Relaxed structures: GeIn3SbSe7

One point defect at a time was put into GeIn3SbSe7: Se vacancy (site 4 of 7); Ge-on-In antisite (site 2 of 3). The perfect cell has 36 atoms. Its lattice was held, and the atoms relaxed.

A neutral Se vacancy (site 4 of 7) in GeIn3SbSe7 (P3m1), 36-atom cell, relaxed in rVV10:
{"group": "P31m", "cell": {"a": 7.063, "c": 22.047}, "sites": [["Ge", "1a", 0, 0, 0.9932], ["Ge", "2b", "1/3", "2/3", 0.0014], ["In", "3c", 0, 0.346, 0.1604], ["In", "3c", 0, 0.6342, 0.8428], ["In", "3c", 0, 0.6621, 0.5898], ["Sb", "3c", 0, 0.3299, 0.4179], ["Se", "1a", 0, 0, 0.2138], ["Se", "1a", 0, 0, 0.5046], ["Se", "2b", "1/3", "2/3", 0.2248], ["Se", "2b", "1/3", "2/3", 0.5082], ["Se", "2b", "1/3", "2/3", 0.7708], ["Se", "3c", 0, 0.3086, 0.919], ["Se", "3c", 0, 0.3267, 0.6519], ["Se", "3c", 0, 0.6414, 0.0712], ["Se", "3c", 0, 0.6699, 0.3469]]}

A neutral Ge-on-In antisite (site 2 of 3) in GeIn3SbSe7 (P3m1), 36-atom cell, spin-polarized, relaxed in rVV10:
{"group": "P31m", "cell": {"a": 7.063, "c": 22.047}, "sites": [["Ge", "1a", 0, 0, 0.5884], ["Ge", "3c", 0, 0.3321, 0.9991], ["In", "1a", 0, 0, 0.8373], ["In", "2b", "1/3", "2/3", 0.5879], ["In", "2b", "1/3", "2/3", 0.8389], ["In", "3c", 0, 0.6655, 0.1595], ["Sb", "3c", 0, 0.6677, 0.4175], ["Se", "1a", 0, 0, 0.0737], ["Se", "1a", 0, 0, 0.3448], ["Se", "2b", "1/3", "2/3", 0.0744], ["Se", "2b", "1/3", "2/3", 0.3466], ["Se", "3c", 0, 0.3324, 0.2212], ["Se", "3c", 0, 0.3361, 0.7772], ["Se", "3c", 0, 0.3413, 0.5049], ["Se", "3c", 0, 0.6676, 0.9248], ["Se", "3c", 0, 0.6807, 0.6491]]}
